Relaxed structures: Nb4Se7Te

In Nb4Se7Te, one Nb atom in 12 (site 4 of 4) was replaced by Sc, Sb or Ta. All runs used one cell of 36 atoms, in which the atoms and the lattice relaxed.

Nb4Se7Te (P3m1), relaxed in PBE+D3(BJ) (GPAW):
{"group": "P3m1", "cell": {"a": 3.447, "c": 24.81}, "sites": [["Nb", "1b", "1/3", "2/3", 0.005], ["Nb", "1b", "1/3", "2/3", 0.2485], ["Nb", "1b", "1/3", "2/3", 0.7449], ["Nb", "1c", "2/3", "1/3", 0.4969], ["Se", "1a", 0, 0, 0.1819], ["Se", "1a", 0, 0, 0.3162], ["Se", "1a", 0, 0, 0.6788], ["Se", "1b", "1/3", "2/3", 0.4298], ["Se", "1b", "1/3", "2/3", 0.5645], ["Se", "1c", "2/3", "1/3", 0.0723], ["Se", "1c", "2/3", "1/3", 0.9382], ["Te", "1a", 0, 0, 0.8228]]}

Sc substituting for Nb (site 4 of 4) in Nb4Se7Te (P3m1), 1 in 12, relaxed in PBE+D3(BJ) (GPAW):
{"group": "P31m", "cell": {"a": 6.013, "c": 24.721}, "sites": [["Nb", "1a", 0, 0, 0.2547], ["Nb", "1a", 0, 0, 0.9952], ["Nb", "2b", "1/3", "2/3", 0.2547], ["Nb", "2b", "1/3", "2/3", 0.7524], ["Nb", "2b", "1/3", "2/3", 0.9952], ["Nb", "3c", 0, 0.3331, 0.5027], ["Sc", "1a", 0, 0, 0.7506], ["Se", "1a", 0, 0, 0.4352], ["Se", "1a", 0, 0, 0.5699], ["Se", "2b", "1/3", "2/3", 0.4352], ["Se", "2b", "1/3", "2/3", 0.5695], ["Se", "3c", 0, 0.3328, 0.9282], ["Se", "3c", 0, 0.3335, 0.0619], ["Se", "3c", 0, 0.6521, 0.6837], ["Se", "3c", 0, 0.6545, 0.8193], ["Se", "3c", 0, 0.6666, 0.3206], ["Te", "3c", 0, 0.6667, 0.1771]]}

Sb substituting for Nb (site 4 of 4) in Nb4Se7Te (P3m1), 1 in 12, relaxed in PBE+D3(BJ) (GPAW):
{"group": "P31m", "cell": {"a": 6.04, "c": 24.775}, "sites": [["Nb", "1a", 0, 0, 0.2547], ["Nb", "1a", 0, 0, 0.9958], ["Nb", "2b", "1/3", "2/3", 0.2548], ["Nb", "2b", "1/3", "2/3", 0.7544], ["Nb", "2b", "1/3", "2/3", 0.9961], ["Nb", "3c", 0, 0.6672, 0.5019], ["Sb", "1a", 0, 0, 0.7451], ["Se", "1a", 0, 0, 0.4348], ["Se", "1a", 0, 0, 0.569], ["Se", "2b", "1/3", "2/3", 0.4347], ["Se", "2b", "1/3", "2/3", 0.568], ["Se", "3c", 0, 0.3333, 0.3202], ["Se", "3c", 0, 0.3597, 0.8216], ["Se", "3c", 0, 0.3712, 0.6823], ["Se", "3c", 0, 0.6664, 0.9293], ["Se", "3c", 0, 0.6667, 0.0623], ["Te", "3c", 0, 0.3334, 0.1774]]}

Ta substituting for Nb (site 4 of 4) in Nb4Se7Te (P3m1), 1 in 12, relaxed in PBE+D3(BJ) (GPAW):
{"group": "P31m", "cell": {"a": 5.97, "c": 24.835}, "sites": [["Nb", "1a", 0, 0, 0.2552], ["Nb", "1a", 0, 0, 0.9952], ["Nb", "2b", "1/3", "2/3", 0.2552], ["Nb", "2b", "1/3", "2/3", 0.7514], ["Nb", "2b", "1/3", "2/3", 0.9952], ["Nb", "3c", 0, 0.3333, 0.5028], ["Se", "1a", 0, 0, 0.4353], ["Se", "1a", 0, 0, 0.5699], ["Se", "2b", "1/3", "2/3", 0.4353], ["Se", "2b", "1/3", "2/3", 0.5699], ["Se", "3c", 0, 0.3333, 0.928], ["Se", "3c", 0, 0.3333, 0.062], ["Se", "3c", 0, 0.6667, 0.3211], ["Se", "3c", 0, 0.6671, 0.6837], ["Se", "3c", 0, 0.6672, 0.8181], ["Ta", "1a", 0, 0, 0.7513], ["Te", "3c", 0, 0.6667, 0.1773]]}
